Crystal record: V3AlN (Cmcm)

V3AlN was modelled from V3GaN (Cmcm) by replacing Ga by Al.

r2SCAN: meta-GGA DFT, gave the structure
HSE06: hybrid DFT, relaxed for itself
MACE-MPA-0: machine-learned potential, relaxed for itself

Computing times, on virtual CPUs of a shared AMD EPYC server
Method | k-points | One run
r2SCAN | 11×11×4 | 1.8 min on 1 CPU
r2SCAN+rVV10 | 11×11×4 | 82 s on 1 CPU
HSE06 | 10×10×4 | 2.1 min on 6 CPUs
MACE-MPA-0 | n/a | under 1 s on 1 CPU
PBEsol+DMFT (w2dynamics) | 12×12×4 | not given
One run is the wall time to compute the 10-atom cell from scratch, at fixed geometry with those k-points, plus any analysis of its bands, orbitals and charges, which differs between methods. DMFT's k-points and times are for primitive cells, which can have fewer atoms, and one run covers its bands and all the iterations of its loop.

HSE06 tends to make a metal's bands too wide and its moments too large, so a GGA is often nearer to measurement. The density of states is a broadened average over interpolated bands, and can be 20% or more from the value at the Fermi level itself.

data_V3AlN
_symmetry_space_group_name_H-M 'Cmcm'
_symmetry_Int_Tables_number 63
_cell_length_a 2.879
_cell_length_b 10.388
_cell_length_c 7.971
_cell_angle_alpha 90
_cell_angle_beta 90
_cell_angle_gamma 90
loop_
_atom_site_label
_atom_site_fract_x
_atom_site_fract_y
_atom_site_fract_z
N1 0 0 0
V1 0 0.027 0.75
V2 0 0.6261 0.0361
Al1 0 0.2576 0.25

Method | Formation energy (eV/atom) | Volume per atom (Å³) | Bulk modulus (GPa) | Density of states at E_F (states/eV per atom)
r2SCAN | −0.728 | 11.92 | n/a | 0.82
HSE06 | −0.717 | 11.68 | n/a | 0.48
MACE-MPA-0 | −0.688 | 12.14 | 206 | n/a

It has no band gap in r2SCAN, and the states at the Fermi level are mainly V d. It has none in HSE06 either. Dynamical mean-field theory (PBEsol+DMFT in w2dynamics; U = 5.8 eV and J = 0.64 eV on V d; a static U of 6 eV on N p) describes the paramagnet at 600 K. Such results depend on U and J, and some true Mott insulators stay metals. The paramagnet is a Fermi liquid. It has a mass enhancement of 1.4 and no large unscreened d moment.

At 0 K, MACE-MPA-0 finds no imaginary vibration in a supercell of 80 atoms.